Relaxed structures: SnS2

In a sheet of SnS2, every Sn atom was replaced by Ti, Zr, Nb or Hf. Each began in the structure of SnS2, and the atoms and the in-plane lattice relaxed within its symmetry.

A sheet of ZrS2, held on the lattice of SnS2, relaxed in PBE (VASP):
3
Lattice="1.8495 3.2035 0 -3.6991 0 0 0 0 15.9563" pbc="T T F"
S -1.85 1.068 6.536
Zr 0 0 7.978
S 0 2.136 9.421
